Relaxed structures: InGaAl4N6

A uniaxial stress strained InGaAl4N6 along [100]. Positive strain is tensile. Indices refer to the conventional cell of the ordered crystal (Cm). The atoms and the rest of the lattice relaxed, so that the only stress is the imposed one.

InGaAl4N6 (Cm), -0.75% uniaxial strain along [100], relaxed in PBEsol (VASP):
{"group": "Cm", "cell": {"a": 11.655, "b": 3.188, "c": 7.583, "beta": 104.83}, "sites": [["Al", "2a", 0.0522, 0, 0.6123], ["Al", "2a", 0.2219, 0.5, 0.9493], ["Al", "2a", 0.3927, 0, 0.2702], ["Al", "2a", 0.4471, 0, 0.8947], ["Ga", "2a", 0.1092, 0, 0.2169], ["In", "2a", 0.2796, 0.5, 0.5575], ["N", "2a", 0.0144, 0.5, 0.1452], ["N", "2a", 0.0699, 0.5, 0.764], ["N", "2a", 0.1643, 0, 0.477], ["N", "2a", 0.2402, 0, 0.095], ["N", "2a", 0.3553, 0.5, 0.8437], ["N", "2a", 0.4134, 0.5, 0.4142]]}

InGaAl4N6 (Cm), -1.5% uniaxial strain along [100], relaxed in PBEsol (VASP):
{"group": "Cm", "cell": {"a": 11.567, "b": 3.193, "c": 7.599, "beta": 104.77}, "sites": [["Al", "2a", 0.052, 0, 0.6123], ["Al", "2a", 0.2218, 0.5, 0.9496], ["Al", "2a", 0.3926, 0, 0.2704], ["Al", "2a", 0.4471, 0, 0.8951], ["Ga", "2a", 0.1093, 0, 0.2174], ["In", "2a", 0.2796, 0.5, 0.5584], ["N", "2a", 0.0146, 0.5, 0.1451], ["N", "2a", 0.0698, 0.5, 0.7633], ["N", "2a", 0.1645, 0, 0.4767], ["N", "2a", 0.2401, 0, 0.0943], ["N", "2a", 0.3556, 0.5, 0.8438], ["N", "2a", 0.4131, 0.5, 0.4136]]}

InGaAl4N6 (Cm), -2.25% uniaxial strain along [100], relaxed in PBEsol (VASP):
{"group": "Cm", "cell": {"a": 11.479, "b": 3.198, "c": 7.614, "beta": 104.71}, "sites": [["Al", "2a", 0.0519, 0, 0.6123], ["Al", "2a", 0.2216, 0.5, 0.9498], ["Al", "2a", 0.3924, 0, 0.2707], ["Al", "2a", 0.4471, 0, 0.8956], ["Ga", "2a", 0.1094, 0, 0.2178], ["In", "2a", 0.2796, 0.5, 0.5594], ["N", "2a", 0.0148, 0.5, 0.145], ["N", "2a", 0.0697, 0.5, 0.7626], ["N", "2a", 0.1647, 0, 0.4765], ["N", "2a", 0.24, 0, 0.0935], ["N", "2a", 0.3558, 0.5, 0.8439], ["N", "2a", 0.4129, 0.5, 0.4129]]}

InGaAl4N6 (Cm), -2.25% uniaxial strain along [100], other dimensions held, relaxed in PBEsol (VASP):
{"group": "Cm", "cell": {"a": 11.479, "b": 3.183, "c": 7.556, "beta": 104.56}, "sites": [["Al", "2a", 0.0517, 0, 0.6126], ["Al", "2a", 0.2216, 0.5, 0.9497], ["Al", "2a", 0.3924, 0, 0.2705], ["Al", "2a", 0.447, 0, 0.8952], ["Ga", "2a", 0.1093, 0, 0.2174], ["In", "2a", 0.2794, 0.5, 0.5589], ["N", "2a", 0.0149, 0.5, 0.145], ["N", "2a", 0.0699, 0.5, 0.7631], ["N", "2a", 0.1645, 0, 0.4766], ["N", "2a", 0.2403, 0, 0.0939], ["N", "2a", 0.3558, 0.5, 0.8439], ["N", "2a", 0.4132, 0.5, 0.4132]]}
